Relaxed structures: ScAuSn

In ScAuSn, every Sc atom was replaced by Y, Gd or Lu. Each began in the structure of ScAuSn, and the atoms and the lattice relaxed within its symmetry.

ScAuSn (F-43m), relaxed in rev-vdW-DF2 (CP2K):
{"group": "F-43m", "cell": {"a": 6.498}, "sites": [["Au", "4c", 0.25, 0.25, 0.25], ["Sc", "4b", 0, 0, 0.5], ["Sn", "4a", 0, 0, 0]]}

YAuSn (F-43m), relaxed in PBEsol (VASP):
{"group": "F-43m", "cell": {"a": 6.637}, "sites": [["Au", "4c", 0.25, 0.25, 0.25], ["Sn", "4a", 0, 0, 0], ["Y", "4b", 0, 0, 0.5]]}

YAuSn (F-43m), relaxed in rev-vdW-DF2 (CP2K):
{"group": "F-43m", "cell": {"a": 6.724}, "sites": [["Au", "4c", 0.25, 0.25, 0.25], ["Sn", "4a", 0, 0, 0], ["Y", "4b", 0, 0, 0.5]]}

GdAuSn (F-43m), spin-polarized, relaxed in PBEsol (VASP):
{"group": "F-43m", "cell": {"a": 6.684}, "sites": [["Au", "4c", 0.25, 0.25, 0.25], ["Gd", "4b", 0, 0, 0.5], ["Sn", "4a", 0, 0, 0]]}

GdAuSn (F-43m), held on the lattice of ScAuSn, spin-polarized, relaxed in PBEsol (VASP):
{"group": "F-43m", "cell": {"a": 6.419}, "sites": [["Au", "4c", 0.25, 0.25, 0.25], ["Gd", "4b", 0, 0, 0.5], ["Sn", "4a", 0, 0, 0]]}
